Relaxed structures: Li2CrF6

In Li2CrF6, every Cr atom was replaced by V, Mn or Mo. Each began in the structure of Li2CrF6, and the atoms and the lattice relaxed within its symmetry.

Li2VF6 (P42/mnm), spin-polarized, relaxed in PBEsol (VASP):
{"group": "P4_2/mnm", "cell": {"a": 4.587, "c": 8.911}, "sites": [["F", "4g", 0.2185, 0.2185, 0.5], ["F", "8j", 0.1945, 0.1945, 0.1539], ["Li", "4e", 0, 0, 0.3335], ["V", "2a", 0, 0, 0]]}

Li2MoF6 (P42/mnm), spin-polarized, relaxed in PBEsol (VASP):
{"group": "P4_2/mnm", "cell": {"a": 4.659, "c": 9.204}, "sites": [["F", "4g", 0.205, 0.205, 0.5], ["F", "8j", 0.1958, 0.1958, 0.1618], ["Li", "4e", 0, 0, 0.3348], ["Mo", "2a", 0, 0, 0]]}

Li2MoF6 (P42/mnm), held on the lattice of Li2CrF6, spin-polarized, relaxed in PBEsol (VASP):
{"group": "P4_2/mnm", "cell": {"a": 4.573, "c": 8.828}, "sites": [["F", "4g", 0.2013, 0.2013, 0.5], ["F", "8j", 0.2, 0.2, 0.1665], ["Li", "4e", 0, 0, 0.3357], ["Mo", "2a", 0, 0, 0]]}
